Relaxed structures: Cd2HgZn3Se6

In Cd2HgZn3Se6, every Se atom was replaced by S or Te. Each began in the structure of Cd2HgZn3Se6, and the atoms and the lattice relaxed within its symmetry.

Cd2HgZn3S6 (P3m1), held on the lattice of Cd2HgZn3Se6, relaxed in PBEsol (VASP):
{"group": "P3m1", "cell": {"a": 4.135, "c": 20.572}, "sites": [["Cd", "1b", "1/3", "2/3", 0.0123], ["Cd", "1c", "2/3", "1/3", 0.8344], ["Hg", "1b", "1/3", "2/3", 0.6571], ["S", "1b", "1/3", "2/3", 0.1415], ["S", "1b", "1/3", "2/3", 0.4519], ["S", "1b", "1/3", "2/3", 0.786], ["S", "1c", "2/3", "1/3", 0.2969], ["S", "1c", "2/3", "1/3", 0.6066], ["S", "1c", "2/3", "1/3", 0.9634], ["Zn", "1b", "1/3", "2/3", 0.3339], ["Zn", "1c", "2/3", "1/3", 0.179], ["Zn", "1c", "2/3", "1/3", 0.4887]]}
